Relaxed structures: Sr3SnO

The amount of Lu in Sr3SnO was varied, by putting it in place of one Sr atom in cells of 40, 20 and 10 atoms. In each cell the atoms and the lattice relaxed.

Sr3SnO (Pm-3m), relaxed in r2SCAN+SOC (our DFT code):
{"group": "Pm-3m", "cell": {"a": 5.144}, "sites": [["O", "1b", 0.5, 0.5, 0.5], ["Sn", "1a", 0, 0, 0], ["Sr", "3c", 0, 0.5, 0.5]]}

Lu substituting for Sr in Sr3SnO (Pm-3m), 4.17% Lu, relaxed in r2SCAN (our DFT code):
{"group": "P4/mmm", "cell": {"a": 10.262, "c": 10.233}, "sites": [["Lu", "1a", 0, 0, 0], ["O", "2g", 0, 0, 0.2198], ["O", "2h", 0.5, 0.5, 0.2493], ["O", "4i", 0, 0.5, 0.249], ["Sn", "4j", 0.2455, 0.2455, 0], ["Sn", "4k", 0.2475, 0.2475, 0.5], ["Sr", "1b", 0, 0, 0.5], ["Sr", "1c", 0.5, 0.5, 0], ["Sr", "1d", 0.5, 0.5, 0.5], ["Sr", "2e", 0, 0.5, 0.5], ["Sr", "2f", 0, 0.5, 0], ["Sr", "8s", 0, 0.2506, 0.2447], ["Sr", "8t", 0.2492, 0.5, 0.2511]]}

Lu substituting for Sr in Sr3SnO (Pm-3m), 4.17% Lu, relaxed in PBEsol (our DFT code):
{"group": "P4/mmm", "cell": {"a": 10.158, "c": 10.128}, "sites": [["Lu", "1a", 0, 0, 0], ["O", "2g", 0, 0, 0.2208], ["O", "2h", 0.5, 0.5, 0.2492], ["O", "4i", 0, 0.5, 0.2492], ["Sn", "4j", 0.2453, 0.2453, 0], ["Sn", "4k", 0.2477, 0.2477, 0.5], ["Sr", "1b", 0, 0, 0.5], ["Sr", "1c", 0.5, 0.5, 0], ["Sr", "1d", 0.5, 0.5, 0.5], ["Sr", "2e", 0, 0.5, 0.5], ["Sr", "2f", 0, 0.5, 0], ["Sr", "8s", 0, 0.2506, 0.2451], ["Sr", "8t", 0.2492, 0.5, 0.2511]]}

Lu substituting for Sr in Sr3SnO (Pm-3m), 4.17% Lu, relaxed in BEEF-vdW (VASP):
{"group": "P4/mmm", "cell": {"a": 10.374, "c": 10.332}, "sites": [["Lu", "1a", 0, 0, 0], ["O", "2g", 0, 0, 0.22], ["O", "2h", 0.5, 0.5, 0.2494], ["O", "4i", 0, 0.5, 0.249], ["Sn", "4j", 0.246, 0.246, 0], ["Sn", "4k", 0.2473, 0.2473, 0.5], ["Sr", "1b", 0, 0, 0.5], ["Sr", "1c", 0.5, 0.5, 0], ["Sr", "1d", 0.5, 0.5, 0.5], ["Sr", "2e", 0, 0.5, 0.5], ["Sr", "2f", 0, 0.5, 0], ["Sr", "8s", 0, 0.2505, 0.2443], ["Sr", "8t", 0.2491, 0.5, 0.2512]]}

Lu substituting for Sr in Sr3SnO (Pm-3m), 4.17% Lu, relaxed in r2SCAN+SOC (our DFT code):
{"group": "P4/mmm", "cell": {"a": 10.26, "c": 10.23}, "sites": [["Lu", "1a", 0, 0, 0], ["O", "2g", 0, 0, 0.2197], ["O", "2h", 0.5, 0.5, 0.2492], ["O", "4i", 0, 0.5, 0.249], ["Sn", "4j", 0.2455, 0.2455, 0], ["Sn", "4k", 0.2475, 0.2475, 0.5], ["Sr", "1b", 0, 0, 0.5], ["Sr", "1c", 0.5, 0.5, 0], ["Sr", "1d", 0.5, 0.5, 0.5], ["Sr", "2e", 0, 0.5, 0.5], ["Sr", "2f", 0, 0.5, 0], ["Sr", "8s", 0, 0.2506, 0.2446], ["Sr", "8t", 0.2492, 0.5, 0.2511]]}

Lu substituting for Sr in Sr3SnO (Pm-3m), 4.17% Lu, relaxed in HSE06 (our DFT code):
{"group": "P4/mmm", "cell": {"a": 10.26, "c": 10.238}, "sites": [["Lu", "1a", 0, 0, 0], ["O", "2g", 0, 0, 0.2196], ["O", "2h", 0.5, 0.5, 0.2491], ["O", "4i", 0, 0.5, 0.2488], ["Sn", "4j", 0.2455, 0.2455, 0], ["Sn", "4k", 0.2474, 0.2474, 0.5], ["Sr", "1b", 0, 0, 0.5], ["Sr", "1c", 0.5, 0.5, 0], ["Sr", "1d", 0.5, 0.5, 0.5], ["Sr", "2e", 0, 0.5, 0.5], ["Sr", "2f", 0, 0.5, 0], ["Sr", "8s", 0, 0.2509, 0.245], ["Sr", "8t", 0.2493, 0.5, 0.251]]}

Lu substituting for Sr in Sr3SnO (Pm-3m), 8.33% Lu, relaxed in r2SCAN (our DFT code):
{"group": "I4/mmm", "cell": {"a": 10.235, "c": 10.156}, "sites": [["Lu", "2a", 0, 0, 0], ["O", "4d", 0, 0.5, 0.25], ["O", "4e", 0, 0, 0.2214], ["Sn", "8h", 0.2486, 0.2486, 0], ["Sr", "2b", 0, 0, 0.5], ["Sr", "4c", 0, 0.5, 0], ["Sr", "16n", 0, 0.2512, 0.244]]}

Lu substituting for Sr in Sr3SnO (Pm-3m), 8.33% Lu, relaxed in PBEsol (our DFT code):
{"group": "I4/mmm", "cell": {"a": 10.131, "c": 10.047}, "sites": [["Lu", "2a", 0, 0, 0], ["O", "4d", 0, 0.5, 0.25], ["O", "4e", 0, 0, 0.2226], ["Sn", "8h", 0.2481, 0.2481, 0], ["Sr", "2b", 0, 0, 0.5], ["Sr", "4c", 0, 0.5, 0], ["Sr", "16n", 0, 0.2511, 0.2446]]}

Lu substituting for Sr in Sr3SnO (Pm-3m), 8.33% Lu, relaxed in BEEF-vdW (VASP):
{"group": "I4/mmm", "cell": {"a": 10.382, "c": 10.218}, "sites": [["Lu", "2a", 0, 0, 0], ["O", "4d", 0, 0.5, 0.25], ["O", "4e", 0, 0, 0.2216], ["Sn", "8h", 0.2495, 0.2495, 0], ["Sr", "2b", 0, 0, 0.5], ["Sr", "4c", 0, 0.5, 0], ["Sr", "16n", 0, 0.251, 0.2434]]}

Lu substituting for Sr in Sr3SnO (Pm-3m), 8.33% Lu, relaxed in r2SCAN+SOC (our DFT code):
{"group": "I4/mmm", "cell": {"a": 10.234, "c": 10.153}, "sites": [["Lu", "2a", 0, 0, 0], ["O", "4d", 0, 0.5, 0.25], ["O", "4e", 0, 0, 0.2212], ["Sn", "8h", 0.2487, 0.2487, 0], ["Sr", "2b", 0, 0, 0.5], ["Sr", "4c", 0, 0.5, 0], ["Sr", "16n", 0, 0.2512, 0.2439]]}

Lu substituting for Sr in Sr3SnO (Pm-3m), 16.7% Lu, relaxed in r2SCAN (our DFT code):
10
Lattice="4.876 0 5.162 0 5.1951 5.162 -4.876 0 5.162" pbc="T T T"
Sr -2.131 2.587 5.13
Sr 2.163 2.587 5.13
Sn -4.86 0.115 5.26
O -2.64 2.587 7.717
O 2.673 2.587 7.717
Sr -2.422 5.185 7.757
Sr 2.454 5.185 7.757
Sr 0.016 2.587 8.011
Sn 0.016 5.059 10.422
Lu 0.016 2.587 12.534

Lu substituting for Sr in Sr3SnO (Pm-3m), 16.7% Lu, relaxed in PBEsol (our DFT code):
10
Lattice="4.8393 0 5.0983 0 5.1292 5.0983 -4.8393 0 5.0983" pbc="T T T"
Sr -2.142 2.554 5.072
Sr 2.174 2.554 5.072
Sn -4.823 0.096 5.185
O -2.62 2.554 7.624
O 2.652 2.554 7.624
Sr -2.403 5.119 7.661
Sr 2.436 5.119 7.661
Sr 0.016 2.554 7.886
Sn 0.016 5.013 10.283
Lu 0.016 2.554 12.413

Lu substituting for Sr in Sr3SnO (Pm-3m), 16.7% Lu, relaxed in BEEF-vdW (VASP):
10
Lattice="4.9051 0 5.2194 0 5.2807 5.2194 -4.9051 0 5.2194" pbc="T T T"
Sr -2.121 2.63 5.19
Sr 2.154 2.63 5.19
O -2.649 2.63 7.804
O 2.682 2.63 7.804
Sr -2.436 5.27 7.837
Sr 2.469 5.27 7.837
Sr 0.016 2.63 8.128
Sn 0.016 0.125 10.528
Sn 0.016 5.135 10.528
Lu 0.016 2.63 12.672

Lu substituting for Sr in Sr3SnO (Pm-3m), 16.7% Lu, relaxed in r2SCAN+SOC (our DFT code):
10
Lattice="4.8723 0 5.1599 0 5.1981 5.1599 -4.8723 0 5.1599" pbc="T T T"
Sr -2.124 2.589 5.128
Sr 2.157 2.589 5.128
O -2.64 2.589 7.714
O 2.672 2.589 7.714
Sr -2.42 5.188 7.753
Sr 2.453 5.188 7.753
Sr 0.016 2.589 8.013
Sn 0.016 0.118 10.418
Sn 0.016 5.059 10.418
Lu 0.016 2.589 12.525

Lu substituting for Sr in Sr3SnO (Pm-3m), 16.7% Lu, relaxed in HSE06 (our DFT code):
10
Lattice="4.8897 0 5.1699 0 5.1989 5.1699 -4.8897 0 5.1699" pbc="T T T"
Sr -2.166 2.589 5.143
Sr 2.198 2.589 5.143
O -2.648 2.589 7.733
O 2.681 2.589 7.733
Sr -2.428 5.189 7.766
Sr 2.461 5.189 7.766
Sr 0.016 2.589 7.997
Sn 0.016 0.108 10.42
Sn 0.016 5.071 10.42
Lu 0.016 2.589 12.602
